Computed properties of BiSb3SeTe5 (R3m)

The starting structure is that of BiSb3Te6 (R3m), with 1/6 of the Te replaced by Se in one ordered arrangement.

Method
The geometry is from PBE+D3(BJ) (420 eV cutoff) under symmetry constraints. Single-point runs followed with the hybrid PBEsol0. Values from the machine-learned potential PET-MAD-S 1.6+D3(BJ) follow a separate relaxation.

Computing times, on virtual CPUs of a shared Intel Xeon (Granite Rapids) server
Method | k-points | One run
PBE+D3(BJ) | 6×6×6 | 4.1 min on 1 CPU
r2SCAN+D4 | 6×6×6 | 3.8 min on 1 CPU
PBEsol0 | 4×4×4 | 3 min on 8 CPUs
PET-MAD-S 1.6+D3(BJ) | n/a | under 1 s on 1 CPU
One run is the wall time to compute the 10-atom cell from scratch, at fixed geometry with those k-points, plus any analysis of its bands, orbitals and charges, which differs between methods.

Spin-orbit coupling is left out of the properties listed below, though the crystal holds Bi and Te.

Structure
data_BiSb3SeTe5
_symmetry_space_group_name_H-M 'R3m'
_symmetry_Int_Tables_number 160
_cell_length_a 4.261
_cell_length_b 4.261
_cell_length_c 59.211
_cell_angle_alpha 90
_cell_angle_beta 90
_cell_angle_gamma 120
loop_
_atom_site_label
_atom_site_fract_x
_atom_site_fract_y
_atom_site_fract_z
Se1 0 0 0.3937
Sb1 0 0 0.7027
Sb2 0 0 0.3028
Sb3 0 0 0.7969
Te1 0 0 0.6071
Te2 0 0 0.1015
Te3 0 0 0.8961
Te4 0 0 0.0032
Te5 0 0 0.4973
Bi1 0 0 0.1988

Bi has 6 Te at 3.06 to 3.21 Å.

Stability
At 0 K, PET-MAD-S 1.6+D3(BJ) finds no imaginary vibration in a supercell of 40 atoms.

Properties
Property | PBE+D3(BJ) | PBEsol0 | PET-MAD-S 1.6+D3(BJ)
Band gap (eV) | 0.12 | 0.72 | n/a
Formation energy (eV/atom) | −0.167 | n/a | −0.199
Volume per atom (Å³) | 31.03 | n/a | 32.24
Bulk modulus (GPa) | n/a | n/a | 32

The PBE+D3(BJ) gap is so narrow that the bands may be crossed or inverted.